Relaxed structures: CdNiO2

One point defect at a time was put into CdNiO2: O vacancy; Ni vacancy; O interstitial. The perfect cell has 32 atoms. Its lattice was held, and the atoms relaxed.

A neutral O vacancy in CdNiO2 (R-3m), 32-atom cell, spin-polarized, relaxed in PBEsol (Quantum ESPRESSO):
{"group": "R3m", "cell": {"a": 6.24, "c": 30.752}, "sites": [["Cd", "3a", 0, 0, 0.0009], ["Cd", "3a", 0, 0, 0.4997], ["Cd", "9b", 0.167, 0.3339, 0.8336], ["Cd", "9b", 0.1755, 0.351, 0.3305], ["Ni", "3a", 0, 0, 0.25], ["Ni", "3a", 0, 0, 0.7502], ["Ni", "9b", 0.0067, 0.5033, 0.2513], ["Ni", "9b", 0.1685, 0.3369, 0.0824], ["O", "3a", 0, 0, 0.1201], ["O", "3a", 0, 0, 0.3776], ["O", "3a", 0, 0, 0.8805], ["O", "9b", 0.0032, 0.5016, 0.1181], ["O", "9b", 0.0034, 0.5017, 0.6178], ["O", "9b", 0.1677, 0.3354, 0.7159], ["O", "9b", 0.1724, 0.3448, 0.2179]]}

A neutral Ni vacancy in CdNiO2 (R-3m), 32-atom cell, spin-polarized, relaxed in PBEsol (Quantum ESPRESSO):
{"group": "R-3m", "cell": {"a": 6.24, "c": 30.752}, "sites": [["Cd", "6c", 0, 0, 0.2534], ["Cd", "18h", 0.0113, 0.5056, 0.2463], ["Ni", "3a", 0, 0, 0], ["Ni", "9d", 0, 0.5, 0.5], ["Ni", "9e", 0, 0.5, 0], ["O", "6c", 0, 0, 0.1308], ["O", "6c", 0, 0, 0.3684], ["O", "18h", 0.0131, 0.5066, 0.6323], ["O", "18h", 0.0333, 0.5166, 0.8682]]}

A neutral O interstitial in CdNiO2 (R-3m), 32-atom cell, spin-polarized, relaxed in PBEsol (Quantum ESPRESSO):
33
Lattice="6.2399 0 0 3.1199 5.4039 0 3.1199 1.8013 10.2505" pbc="T T T"
Cd 4.674 2.705 0.056
O 7.087 1.312 1.246
O 3.106 3.61 1.528
O 4.587 0.934 1.567
O 6.165 3.666 1.567
O 2.033 0.628 1.72
Ni 7.777 4.516 2.585
Ni 3.155 1.817 2.697
Ni 6.045 1.914 2.663
Ni 4.684 4.465 2.697
O 7.758 2.71 3.677
O 9.332 5.436 3.677
O 4.578 2.761 3.762
O 6.304 5.367 3.811
Cd 7.77 0.918 5.14
Cd 4.669 0.926 5.204
Cd 6.213 3.599 5.204
Cd 9.276 3.651 5.181
O 3.077 1.832 6.633
O 6.191 1.83 6.645
O 4.632 4.525 6.633
O 7.751 4.531 6.674
Ni 4.623 2.735 7.714
Ni 7.762 2.748 7.684
Ni 6.203 5.425 7.669
Ni 9.301 5.414 7.684
O 10.862 6.338 8.675
O 6.199 3.631 8.792
O 9.295 3.64 8.756
O 7.755 6.326 8.792
Cd 6.253 1.794 10.167
Cd 10.92 4.643 10.161
Cd 12.359 7.135 10.161
